Relaxed structures: Sr2AlGeP

In Sr2AlGeP, one Ge atom in 8 was replaced by As, Sb or Bi. All runs used one cell of 40 atoms, in which the atoms and the lattice relaxed.

Sr2AlGeP (P21/m), relaxed in r2SCAN+rVV10:
{"group": "P2_1/m", "cell": {"a": 7.518, "b": 4.245, "c": 9.298, "beta": 107.15}, "sites": [["Al", "2e", 0.4924, 0.25, 0.2692], ["Ge", "2e", 0.3185, 0.25, 0.6966], ["P", "2e", 0.1766, 0.25, 0.176], ["Sr", "2e", 0.1758, 0.75, 0.4002], ["Sr", "2e", 0.2295, 0.75, 0.9624]]}

As substituting for Ge in Sr2AlGeP (P21/m), 1 in 8, relaxed in r2SCAN:
40
Lattice="4.7478 0 8.9523 -7.5335 8.4939 0.0383 -7.5335 -8.4939 0.0383" pbc="T T T"
Sr -1.825 1.069 0.317
Sr -9.358 -3.192 0.356
Sr -9.351 1.05 0.354
Sr -9.351 5.321 0.354
P -6.676 -7.406 1.624
P -6.676 -3.211 1.624
P -6.695 1.052 1.629
P -6.695 5.318 1.629
Al -4.558 -3.143 2.404
Al -12.091 1.02 2.443
Al -4.55 1.049 2.401
Al -4.55 5.321 2.401
Ge -3.197 -1.076 2.728
As -10.805 3.185 2.73
Ge -3.234 3.185 2.726
Ge -10.731 -1.047 2.766
Sr -7.35 -5.309 3.645
Sr -7.286 -1.07 3.639
Sr 0.247 -1.053 3.6
Sr -7.224 3.185 3.639
Sr -3.026 -3.17 5.415
Sr -3.046 1.067 5.412
Sr -3.046 5.303 5.412
Sr -10.559 1.047 5.454
Ge -7.089 -3.185 6.294
Ge 0.448 -3.188 6.268
Ge -7.085 1.064 6.306
Ge 0.444 1.062 6.256
Al -5.784 -5.309 6.626
Al -5.774 -1.064 6.626
Al 1.76 -1.059 6.588
Al -5.767 3.185 6.636
P -3.63 -5.309 7.384
P -3.629 -1.066 7.41
P -3.629 3.185 7.427
P -3.629 7.436 7.41
Sr -0.971 -5.309 8.628
Sr -8.494 -1.061 8.692
Sr -0.961 -1.062 8.654
Sr -0.958 3.185 8.671

As substituting for Ge in Sr2AlGeP (P21/m), 1 in 8, relaxed in PBEsol:
40
Lattice="4.766 0 8.8017 -7.4526 8.4439 -0.0205 -7.4526 -8.4439 -0.0205" pbc="T T T"
Sr -9.289 -3.172 0.279
Sr -9.287 1.046 0.274
Sr -1.836 1.061 0.3
Sr -9.287 5.287 0.274
P -6.642 -7.366 1.516
P -6.642 -3.189 1.516
P -6.663 1.047 1.523
P -6.663 5.286 1.523
Al -12.001 1.011 2.348
Al -4.549 -3.122 2.368
Al -4.542 1.044 2.359
Al -4.542 5.289 2.359
As -3.248 -5.277 2.629
Ge -10.619 -1.046 2.641
Ge -3.166 -1.065 2.662
Ge -3.203 3.166 2.659
Sr -7.248 -5.277 3.516
Sr -7.207 -1.063 3.512
Sr 0.246 -1.048 3.533
Sr -7.157 3.166 3.511
Sr -2.93 -3.156 5.271
Sr -10.382 1.045 5.25
Sr -2.945 1.061 5.267
Sr -2.945 5.272 5.267
Ge -6.935 -3.167 6.087
Ge 0.518 -3.168 6.119
Ge -6.935 1.057 6.099
Ge 0.517 1.056 6.108
Al -5.616 -5.277 6.416
Al -5.603 -1.057 6.401
Al 1.85 -1.054 6.422
Al -5.597 3.166 6.405
P -3.482 -5.277 7.225
P -3.482 -1.059 7.245
P -3.482 7.392 7.245
P -3.484 3.166 7.261
Sr -0.854 -5.277 8.444
Sr -8.301 -1.056 8.446
Sr -0.849 -1.055 8.466
Sr -0.85 3.166 8.484

As substituting for Ge in Sr2AlGeP (P21/m), 1 in 8, relaxed in r2SCAN+rVV10:
40
Lattice="4.7409 0 8.9025 -7.4954 8.4719 0.0237 -7.4954 -8.4719 0.0237" pbc="T T T"
Sr -9.323 -3.184 0.339
Sr -9.318 1.048 0.333
Sr -1.828 1.066 0.315
Sr -9.318 5.306 0.333
P -6.651 -7.387 1.597
P -6.651 -3.203 1.597
P -6.673 1.05 1.602
P -6.673 5.304 1.602
Al -4.545 -3.134 2.398
Al -12.04 1.016 2.421
Al -4.54 1.048 2.393
Al -4.54 5.306 2.393
Ge -3.181 -1.071 2.706
Ge -10.677 -1.047 2.73
As -10.747 3.177 2.697
Ge -3.217 3.177 2.703
Sr -7.317 -5.295 3.611
Sr -7.26 -1.068 3.604
Sr 0.235 -1.05 3.581
Sr -7.214 3.177 3.603
Sr -2.983 -3.163 5.37
Sr -10.478 1.045 5.394
Sr -3.001 1.064 5.366
Sr -3.001 5.29 5.366
Ge -7.035 -3.178 6.235
Ge 0.463 -3.179 6.222
Ge -7.032 1.061 6.245
Ge 0.461 1.06 6.211
Al 1.78 -1.056 6.533
Al -5.726 -5.295 6.561
Al -5.716 -1.062 6.557
Al -5.71 3.177 6.562
P -3.583 -5.295 7.334
P -3.583 -1.063 7.359
P -3.583 3.177 7.374
P -3.583 7.417 7.359
Sr -0.934 -5.295 8.569
Sr -8.421 -1.059 8.619
Sr -0.926 -1.059 8.595
Sr -0.924 3.177 8.612

Sb substituting for Ge in Sr2AlGeP (P21/m), 1 in 8, relaxed in r2SCAN:
40
Lattice="4.752 0 8.9689 -7.5426 8.5538 0.0397 -7.5426 -8.5538 0.0397" pbc="T T T"
Sr -9.378 -3.213 0.344
Sr -9.355 1.042 0.331
Sr -1.836 1.074 0.304
Sr -9.355 5.374 0.331
P -6.706 -7.491 1.627
P -6.706 -3.201 1.627
P -6.699 1.062 1.627
P -6.699 5.353 1.627
Al -4.602 -3.017 2.416
Al -4.552 1.078 2.397
Al -4.552 5.338 2.397
Al -12.145 0.878 2.456
Ge -3.188 -1.026 2.739
Ge -3.241 3.208 2.728
Ge -10.73 -1.113 2.778
Sb -10.758 3.208 2.755
Sr -7.327 -5.346 3.64
Sr -7.328 -1.053 3.644
Sr 0.215 -1.086 3.605
Sr -7.174 3.208 3.649
Sr -3.057 1.087 5.421
Sr -3.057 5.328 5.421
Sr -3.022 -3.18 5.459
Sr -10.565 1.041 5.499
Ge -7.089 -3.211 6.3
Ge 0.448 -3.209 6.295
Ge -7.095 1.071 6.334
Ge 0.454 1.072 6.261
Al -5.782 -5.346 6.638
Al -5.785 -1.071 6.633
Al 1.757 -1.068 6.593
Al -5.784 3.208 6.673
P -3.632 -5.346 7.414
P -3.639 -1.067 7.417
P -3.635 3.208 7.439
P -3.639 7.482 7.417
Sr -0.971 -5.346 8.682
Sr -8.516 -1.087 8.699
Sr -0.974 -1.051 8.659
Sr -0.965 3.208 8.689

Sb substituting for Ge in Sr2AlGeP (P21/m), 1 in 8, relaxed in PBEsol:
40
Lattice="4.7702 0 8.8189 -7.4584 8.5022 -0.0209 -7.4584 -8.5022 -0.0209" pbc="T T T"
Sr -9.305 -3.194 0.263
Sr -9.286 1.033 0.253
Sr -1.846 1.068 0.284
Sr -9.286 5.343 0.253
P -6.669 -7.448 1.517
P -6.669 -3.18 1.517
P -6.663 1.057 1.522
P -6.663 5.32 1.522
Al -4.592 -3 2.384
Al -12.051 0.874 2.363
Al -4.539 1.067 2.354
Al -4.539 5.309 2.354
Sb -10.657 3.188 2.626
Ge -10.609 -1.106 2.651
Ge -3.15 -1.02 2.672
Ge -3.208 3.188 2.659
Sr -7.221 -5.314 3.508
Sr 0.212 -1.08 3.537
Sr -7.246 -1.045 3.516
Sr -7.106 3.188 3.523
Sr -2.922 -3.161 5.312
Sr -10.38 1.036 5.291
Sr -2.956 1.084 5.276
Sr -2.956 5.293 5.276
Ge -6.93 -3.192 6.087
Ge 0.521 -3.19 6.143
Ge -6.937 1.065 6.122
Ge 0.528 1.066 6.108
Al -5.61 -5.314 6.42
Al -5.611 -1.063 6.404
Al 1.848 -1.062 6.425
Al -5.609 3.188 6.446
P -3.48 -5.314 7.248
P -3.489 -1.059 7.251
P -3.485 3.188 7.278
P -3.489 7.436 7.251
Sr -0.855 -5.314 8.496
Sr -8.317 -1.08 8.451
Sr -0.858 -1.045 8.472
Sr -0.85 3.188 8.503

Sb substituting for Ge in Sr2AlGeP (P21/m), 1 in 8, relaxed in r2SCAN+rVV10:
40
Lattice="4.7471 0 8.9206 -7.5038 8.5321 0.023 -7.5038 -8.5321 0.023" pbc="T T T"
Sr -9.343 -3.205 0.323
Sr -9.32 1.038 0.311
Sr -1.839 1.072 0.3
Sr -9.32 5.361 0.311
P -6.682 -7.473 1.596
P -6.682 -3.192 1.596
P -6.674 1.059 1.6
P -6.674 5.34 1.6
Al -4.59 -3.009 2.407
Al -12.094 0.876 2.43
Al -4.539 1.074 2.387
Al -4.539 5.325 2.387
Ge -10.674 -1.11 2.74
Ge -3.17 -1.023 2.717
Sb -10.709 3.2 2.72
Ge -3.223 3.2 2.704
Sr -7.291 -5.333 3.603
Sr -7.3 -1.05 3.609
Sr 0.204 -1.083 3.586
Sr -7.153 3.2 3.615
Sr -2.978 -3.172 5.412
Sr -10.482 1.039 5.435
Sr -3.012 1.085 5.375
Sr -3.012 5.314 5.375
Ge -7.035 -3.202 6.24
Ge 0.468 -3.201 6.246
Ge 0.469 1.069 6.217
Ge -7.036 1.068 6.269
Al 1.778 -1.065 6.539
Al -5.725 -5.333 6.57
Al -5.726 -1.068 6.562
Al -5.721 3.2 6.603
P -3.584 -5.333 7.361
P -3.59 -1.064 7.364
P -3.584 3.2 7.387
P -3.59 7.464 7.364
Sr -0.934 -5.333 8.621
Sr -8.44 -1.085 8.622
Sr -0.936 -1.048 8.599
Sr -0.926 3.2 8.632

Bi substituting for Ge in Sr2AlGeP (P21/m), 1 in 8, relaxed in r2SCAN:
40
Lattice="4.7518 0 8.9806 -7.546 8.5734 0.0416 -7.546 -8.5734 0.0416" pbc="T T T"
Sr -9.387 -3.219 0.342
Sr -9.356 1.036 0.322
Sr -1.841 1.076 0.301
Sr -9.356 5.394 0.322
P -6.716 -7.518 1.631
P -6.716 -3.199 1.631
P -6.702 1.065 1.629
P -6.702 5.365 1.629
Al -4.617 -2.983 2.423
Al -4.552 1.083 2.394
Al -4.552 5.347 2.394
Al -12.163 0.84 2.465
Ge -3.185 -1.013 2.743
Ge -3.249 3.215 2.731
Ge -10.731 -1.13 2.785
Bi -10.722 3.215 2.771
Sr -7.328 -5.358 3.643
Sr 0.202 -1.098 3.608
Sr -7.344 -1.045 3.649
Sr -7.126 3.215 3.66
Sr -3.068 1.093 5.429
Sr -3.068 5.337 5.429
Sr -3.023 -3.182 5.481
Sr -10.568 1.039 5.523
Ge -7.096 -3.219 6.31
Ge 0.448 -3.216 6.308
Ge 0.45 1.075 6.268
Ge -7.098 1.073 6.35
Al -5.788 -5.358 6.645
Al -5.793 -1.075 6.642
Al 1.753 -1.069 6.6
Al -5.791 3.215 6.701
P -3.639 -5.358 7.43
P -3.645 -1.069 7.425
P -3.636 3.215 7.45
P -3.645 7.499 7.425
Sr -0.978 -5.358 8.703
Sr -8.526 -1.097 8.71
Sr -0.98 -1.047 8.668
Sr -0.968 3.215 8.704

Bi substituting for Ge in Sr2AlGeP (P21/m), 1 in 8, relaxed in PBEsol:
40
Lattice="4.7647 0 8.8289 -7.464 8.5196 -0.0133 -7.464 -8.5196 -0.0133" pbc="T T T"
Sr -9.289 1.024 0.249
Sr -9.289 5.365 0.249
Sr -9.314 -3.202 0.265
Sr -1.85 1.072 0.279
P -6.682 -7.473 1.529
P -6.682 -3.176 1.529
P -6.667 1.06 1.531
P -6.667 5.329 1.531
Al -4.608 -2.966 2.393
Al -12.072 0.836 2.379
Al -4.538 1.071 2.351
Al -4.538 5.318 2.351
Bi -10.621 3.195 2.644
Ge -10.61 -1.122 2.664
Ge -3.146 -1.008 2.678
Ge -3.215 3.195 2.662
Sr -7.23 -5.325 3.516
Sr 0.199 -1.093 3.542
Sr -7.265 -1.037 3.528
Sr -7.062 3.195 3.542
Sr -2.926 -3.161 5.337
Sr -10.39 1.031 5.324
Sr -2.973 1.09 5.288
Sr -2.973 5.3 5.288
Ge -6.948 -3.199 6.105
Ge 0.516 1.07 6.118
Ge 0.512 -3.196 6.166
Ge -6.952 1.066 6.153
Al -5.624 -5.325 6.431
Al -5.629 -1.068 6.422
Al 1.835 -1.062 6.436
Al -5.629 3.195 6.488
P -3.494 -5.325 7.263
P -3.502 -1.061 7.262
P -3.495 3.195 7.293
P -3.502 7.451 7.262
Sr -0.872 -5.325 8.521
Sr -8.337 -1.088 8.473
Sr -0.873 -1.042 8.486
Sr -0.862 3.195 8.52

Bi substituting for Ge in Sr2AlGeP (P21/m), 1 in 8, relaxed in r2SCAN+rVV10:
40
Lattice="4.7476 0 8.9305 -7.508 8.5503 0.0248 -7.508 -8.5503 0.0248" pbc="T T T"
Sr -9.351 -3.211 0.321
Sr -9.323 1.031 0.303
Sr -1.843 1.074 0.296
Sr -9.323 5.381 0.303
P -6.692 -7.498 1.601
P -6.692 -3.19 1.601
P -6.679 1.063 1.601
P -6.679 5.35 1.601
Al -4.606 -2.976 2.415
Al -12.114 0.839 2.44
Al -4.54 1.079 2.383
Al -4.54 5.334 2.383
Ge -10.675 -1.126 2.745
Ge -3.167 -1.011 2.72
Bi -10.671 3.206 2.731
Ge -3.231 3.206 2.707
Sr -7.295 -5.344 3.605
Sr 0.192 -1.094 3.589
Sr -7.316 -1.043 3.614
Sr -7.106 3.206 3.627
Sr -2.978 -3.173 5.431
Sr -3.024 1.091 5.381
Sr -3.024 5.321 5.381
Sr -10.486 1.036 5.456
Ge -7.04 -3.21 6.245
Ge 0.468 1.073 6.22
Ge 0.466 -3.208 6.263
Ge -7.042 1.07 6.287
Al 1.775 -1.066 6.545
Al -5.729 -5.344 6.574
Al -5.733 -1.072 6.569
Al -5.731 3.206 6.631
P -3.59 -5.344 7.373
P -3.597 -1.066 7.37
P -3.588 3.206 7.398
P -3.597 7.478 7.37
Sr -0.941 -5.344 8.641
Sr -8.451 -1.093 8.632
Sr -0.943 -1.044 8.607
Sr -0.931 3.206 8.643
